Crystal record: LaAlWO6 (P312)

The starting structure is a calculated one from the Alexandria database (agm005094182).

Structure relaxed by HSE06 in the program VASP. Also run on that structure: RPA@r2SCAN (VASP). Relaxed separately: r2SCAN (VASP) and the machine-learned potential PET-OMat-S.

Computing times, on virtual CPUs of a shared Intel Xeon server
Method | k-points | One run
HSE06 (VASP) | 3×3×3 | 4.4 min on 12 CPUs
r2SCAN (VASP) | 6×6×5 | 2.3 min on 1 CPU
revTPSS (VASP) | 6×6×5 | 26 min on 1 CPU
DD-RSH-CAM (VASP) | 4×4×3 | 7.4 min on 12 CPUs
G0W0@r2SCAN (VASP) | 3×3×3 | 15 min on 16 CPUs
evGW@r2SCAN (VASP) | 3×3×3 | 20 min on 16 CPUs
RPA@r2SCAN (VASP) | n/a | 68 min on 16 CPUs
G0W0+BSE (VASP) | 5×5×5 | 20 min on 16 CPUs
PET-OMat-S | n/a | under 1 s on 1 CPU
One run is the wall time to compute the 9-atom cell from scratch, at fixed geometry with those k-points, plus any analysis of its bands, orbitals and charges, which differs between methods. One run of DD-RSH-CAM (VASP) leaves out the run for its permittivity. Semilocal runs correct the energies, forces and stresses of HSE06 (VASP) for a coarse k-mesh, and a single run's time leaves them out. The time of a method with +BSE in its name includes its semilocal bands and screening, but not the run whose gap it borrows. The RPA's time for a cell covers about twenty starts of its program, on the primitive cell and several k-meshes, which count as one run.

Spin-orbit coupling is left out of the properties listed below, though the crystal holds W. The RPA's numerical error is about 5 meV per atom in a crystal with a clear gap and 15 in one without, or at times three times that, so it doesn't resolve smaller differences. The HSE06 k-mesh is coarse, which can put its gap about 0.05 eV off.

The crystal is trigonal (P312). Its primitive cell in fractional coordinates:
a, b, c = 5.06, 5.06, 5.184 Å; α, β, γ = 90°, 90°, 120°
O 0.0013 0.3791 0.7052
O 0.6209 0.6223 0.7052
O 0.3777 0.9987 0.7052
O 0.6209 0.9987 0.2948
O 0.3777 0.3791 0.2948
O 0.0013 0.6223 0.2948
Al 0.3333 0.6667 0.5
La 0 0 0
W 0.6667 0.3333 0.5

La has 6 O at 2.45 Å; Al has 6 O at 1.90 Å; W has 6 O at 1.91 Å.

Property | Method and value
Band gap (eV) | HSE06 gives 4.61, r2SCAN gives 3.51
Formation energy (eV/atom) | HSE06 gives −2.935, r2SCAN gives −3.112, RPA@r2SCAN gives −3.006
Volume per atom (Å³) | HSE06 gives 12.77, r2SCAN gives 12.82, PET-OMat-S gives 13.20
Bulk modulus (GPa) | PET-OMat-S gives 139
Harmonic-mean electron mass (m_e) | r2SCAN gives 1.279

In HSE06 the gap is direct; the valence edge is mainly O p; the conduction edge is mainly W d. evGW@r2SCAN tends to overestimate gaps. The self-consistent evGW@r2SCAN in the program VASP gives a band gap of 5.62 eV.

At 0 K, PET-OMat-S finds no imaginary vibration in a supercell of 72 atoms.